Magnetic moments of NdNiGe4 (Cmmm)

The starting structure is that of LuNiSn4 (Cmmm), with Lu replaced by Nd, and Sn replaced by Ge.

Method
VASP relaxed the atoms and the lattice in PBE, with PBE PAW potentials (Ni_pv, Ge_d, Nd_3), a 520 eV cutoff, Gaussian smearing of 0.1 eV and 6×7×6 k-points along the computed cell's own vectors. The spins are collinear and spin–orbit coupling is left out, so no moment has an orbital part. An atom's moment is the part within a sphere round it, so the atoms' moments needn't add up to the cell's.

Computing times, on virtual CPUs of a shared Intel Xeon server
Method | k-points | Work | Runs | Total CPU time
PBE (VASP) | 6×7×6 | 1 cell of 12 atoms, relaxed | 7 | 10 h
A total includes any relaxation, mostly from another method's geometry, and further runs for band edges, spin states, other properties or references, whose cells and meshes can differ.

A machine-learned potential finds that the relaxed structure, once disturbed, distorts and gains about 59 meV per atom or more. The 4f electrons of Nd are frozen in the core, as in Nd³⁺, so no computed moment includes theirs. By Hund's rules the free ion has 3.27 μB, from spin and orbit together, and a crystal's field can lower that. The PBE formation energy is against the pure elements, each relaxed by the same method, and has no fitted corrections. In a test on known compounds, such values lay typically 0.05 eV per atom from measured enthalpies, and over 0.18 in one case of ten. It doesn't show whether the crystal is stable against other compounds.

Structure
The crystal is orthorhombic, Cmmm (No. 65), with a = 4.036 Å, b = 28.116 Å, c = 4.142 Å. These and the sites are of the conventional cell, and the computed one has 12 atoms.

Element | Site | Position | Spin moment in PBE, without the 4f electrons of Nd (μB)
Ni | 4j | 0, 0.0487, 1/2 | 0.00
Ge | 2c | 0, 1/2, 1/2 | 0.00
Ge | 2a | 0, 0, 0 | 0.00
Ge | 4j | 0, 0.2216, 1/2 | 0.00
Ge | 4j | 0, 0.3990, 1/2 | 0.00
Ge | 4i | 0, 0.0997, 0 | 0.00
Nd | 4i | 0, 0.3132, 0 | 0.00

Results
Net spin moment of the 12-atom cell, without the 4f electrons of Nd: PBE gives 0.00 μB
Formation energy: PBE gives −0.367 eV/atom
Volume: PBE gives 19.59 Å³ per atom

In PBE the state given has no atom with a moment of 0.1 μB or more, and no gap or one of under 0.1 eV. Its spins started with sizes of 1.5 μB on Ni. The crystal was first relaxed from a start with parallel spins, and two other patterns of signs were then tried at that geometry. Both ended with much the same moments as the first. An order that wasn't tried may lie lower. The relaxation kept the symmetry of the atoms and their starting spins. Any distortions of under 0.02 Å were then averaged out.